Cu2ZnSiS4 (Ama2)

This crystal was derived from Cu2ZnGeS4 (I-4) by rearranging the Cu and Zn atoms into a pattern of space group Ama2, then replacing Ge by Si.

r2SCAN: meta-GGA DFT (VASP), gave the structure
HSE06: hybrid DFT (VASP), at the r2SCAN geometry

Computing times, on virtual CPUs of a shared Intel Xeon server
Method | k-points | One run
r2SCAN (VASP) | 5×5×4 | 4.3 min on 12 CPUs
SCAN+rVV10 (VASP) | 5×5×4 | 10 min on 6 CPUs
HSE06 (VASP) | 3×3×3 | 9.2 min on 16 CPUs
r2SCAN0 (VASP) | 3×3×3 | 5.5 min on 16 CPUs
One run is the wall time to compute the 16-atom cell from scratch, at fixed geometry with those k-points, plus any analysis of its bands, orbitals and charges, which differs between methods.

The formation energy's elemental references include the S8 molecule.

The crystal is orthorhombic (Ama2). Its primitive cell in POSCAR format:
Cu2ZnSiS4
1.0
0 -3.7212 5.1723
0 3.7212 5.1723
-7.4463 0 0
S Cu Zn Si
8 4 2 2
Direct
0.6298 0.1088 0.0138
0.1183 0.6203 0.5138
0.6249 0.6427 0.25
0.1202 0.1362 0.75
0.6298 0.1088 0.4862
0.1183 0.6203 0.9862
0.1457 0.1107 0.25
0.6522 0.6154 0.75
0.0079 0.9984 0
0.0107 0.4903 0.25
0.4998 0.0013 0.75
0.0079 0.9984 0.5
0.5006 0.4912 0.5
0.5006 0.4912 0
0.4941 0.0055 0.25
0.015 0.4846 0.75

Property | Method and value
Band gap (eV) | r2SCAN gives 1.54, HSE06 gives 2.44
Formation energy (eV/atom) | r2SCAN gives −0.681
Volume per atom (Å³) | r2SCAN gives 17.91
Harmonic-mean electron mass (m_e) | r2SCAN gives 0.241

In r2SCAN the gap is direct; the valence edge is mainly Cu d and S p; the conduction edge is mainly S s and Zn s. r2SCAN0 typically makes a semiconductor's gap 0.7 eV too wide. The hybrid r2SCAN0 in the program VASP disagrees on the band gap, giving 3.38 eV.

A sample of this composition has been made, with a cell that fits Pmn21 (Rosmus et al., 2011).

At 0 K, the machine-learned potential MACE-MPA-0 finds no imaginary vibration in a supercell of 64 atoms.